Crystal record: AuScSTe (R3m)

This crystal was modelled from AuAlSTe (R3m; itself made from ZnTe by substitution) by replacing Al by Sc.

How was it computed?
Structure relaxed by PBE+D3(BJ) in the program GPAW.

Computing times, on virtual CPUs of a shared server
Method | k-points | One run
PBE+D3(BJ) (GPAW) | 11×11×11 | 3.1 min on 8 CPUs
r2SCAN+rVV10 (VASP) | 11×11×11 | not given
One run is the wall time to compute the 4-atom cell from scratch, at fixed geometry with those k-points, plus any analysis of its bands, orbitals and charges, which differs between methods.

A machine-learned potential finds that this structure, once disturbed, distorts and gains at least 128 meV per atom. The density of states is a broadened average over interpolated bands, and can be 20% or more from the value at the Fermi level itself. The orbitals' densities at the program's own Fermi level add up to more than the PBE+D3(BJ) density of states. Two such values in three are over 10% too low, and some by half. The formation energy's elemental references include the S8 molecule.

Where are the atoms?
{"space_group": "R3m (No. 160, hexagonal axes)", "abc_angstrom": [4.252, 4.252, 19.886], "angles": [90, 90, 120], "sites": [["Sc", "3a", 0, 0, 0.7268], ["S", "3a", 0, 0, 0.6071], ["Te", "3a", 0, 0, 0.1293], ["Au", "3a", 0, 0, 0.2868]]}

What does the calculation predict?
Formation energy (eV/atom): PBE+D3(BJ) gives −0.722
Volume per atom (Å³): PBE+D3(BJ) gives 25.95
Density of states at E_F (states/eV per atom): PBE+D3(BJ) gives 0.05

It has no band gap in PBE+D3(BJ), and the states at the Fermi level are mainly Au d, S p and Sc d.